Computed properties of CsKRb2Mg4P4 (I4mm)

CsKRb2Mg4P4 was modelled from CsRbMg2Sb2 (P4mm) by replacing 50% of the Cs by K in an ordered pattern, then replacing Sb by P.

We optimised the atoms and lattice with plane-wave r2SCAN in our DFT code, keeping the symmetry. For comparison we relaxed it with the hybrid HSE06 (our DFT code), PBEsol (our DFT code) and r2SCAN+D3(BJ)-ATM+SOC (our DFT code).

Computing times, on virtual CPUs of a shared AMD EPYC server
Method | k-points | One run
r2SCAN (our DFT code) | 4×4×4 | 46 s on 1 CPU
PBEsol (our DFT code) | 4×4×4 | 31 s on 1 CPU
r2SCAN+D3(BJ)-ATM+SOC (our DFT code) | 4×4×4 | 49 s on 2 CPUs
RS-DDH (our DFT code) | 2×2×2 | 40 s on 1 CPU
HSE06 (our DFT code) | 3×3×3 | 45 s on 2 CPUs
One run is the wall time to compute the 12-atom cell from scratch, at fixed geometry with those k-points, plus any analysis of its bands, orbitals and charges, which differs between methods. One run of RS-DDH (our DFT code) leaves out the run for its permittivity. Semilocal runs correct the energies, forces and stresses of HSE06 (our DFT code) for a coarse k-mesh, and a single run's time leaves them out.

The formation energy's elemental references include orthorhombic P. The HSE06 k-mesh is coarse, which can put its gap about 0.05 eV off.

The crystal is tetragonal, I4mm (No. 107), with a = 6.352 Å, c = 16.098 Å. Its sites are Mg 8c (0.249, 0.249, 0.3243); Rb 4b (0, 1/2, 0.1461); P 2a (0, 0, 0.2361), 2a (0, 0, 0.7414), 4b (0, 1/2, 0.4106); K 2a (0, 0, 0.9918); Cs 2a (0, 0, 0.5112).

At 0 K, r2SCAN finds no imaginary vibration at the zone centre.

Property | r2SCAN | HSE06 | PBEsol | r2SCAN+D3(BJ)-ATM+SOC
Band gap (eV) | 2.08 | 2.27 | 1.60 | 2.12
Formation energy (eV/atom) | −0.787 | −0.708 | −0.647 | −0.803
Volume per atom (Å³) | 27.06 | 27.14 | 26.35 | 26.45
Mean static permittivity | 10.3 | n/a | 11.5 | n/a
Bulk modulus (GPa) | n/a | 25 | 27 | n/a
Harmonic-mean electron mass (m_e) | 0.219 | 0.205 | 0.183 | 0.435
Harmonic-mean hole mass (m_e) | 0.80 | 0.74 | 0.74 | 0.83

In r2SCAN the gap is indirect; the valence edge is mainly P p; the conduction edge is mainly P s and Rb s. Local-orbital PBEsol in the program CP2K has no result, as it failed a test of convergence.